Relaxed structures: CaCdSn

In CaCdSn, every Sn atom was replaced by Ge, Sb or Pb. Each began in the structure of CaCdSn, and the atoms and the lattice relaxed within its symmetry.

CaCdSn (P-62m), relaxed in LDA (VASP):
{"group": "P-62m", "cell": {"a": 7.477, "c": 4.57}, "sites": [["Ca", "3g", 0, 0.5736, 0.5], ["Cd", "3f", 0, 0.2509, 0], ["Sn", "1b", 0, 0, 0.5], ["Sn", "2c", "1/3", "2/3", 0]]}

CaCdGe (P-62m), relaxed in LDA (VASP):
{"group": "P-62m", "cell": {"a": 7.14, "c": 4.373}, "sites": [["Ca", "3g", 0, 0.5798, 0.5], ["Cd", "3f", 0, 0.2532, 0], ["Ge", "1b", 0, 0, 0.5], ["Ge", "2c", "1/3", "2/3", 0]]}

CaCdSb (P-62m), relaxed in LDA (VASP):
{"group": "P-62m", "cell": {"a": 7.75, "c": 4.446}, "sites": [["Ca", "3g", 0, 0.5988, 0.5], ["Cd", "3f", 0, 0.251, 0], ["Sb", "1b", 0, 0, 0.5], ["Sb", "2c", "1/3", "2/3", 0]]}

CaCdPb (P-62m), relaxed in LDA (VASP):
{"group": "P-62m", "cell": {"a": 7.595, "c": 4.656}, "sites": [["Ca", "3g", 0, 0.5719, 0.5], ["Cd", "3f", 0, 0.2487, 0], ["Pb", "1b", 0, 0, 0.5], ["Pb", "2c", "1/3", "2/3", 0]]}

CaCdPb (P-62m), held on the lattice of CaCdSn, relaxed in LDA (VASP):
{"group": "P-62m", "cell": {"a": 7.477, "c": 4.57}, "sites": [["Ca", "3g", 0, 0.5723, 0.5], ["Cd", "3f", 0, 0.2487, 0], ["Pb", "1b", 0, 0, 0.5], ["Pb", "2c", "1/3", "2/3", 0]]}
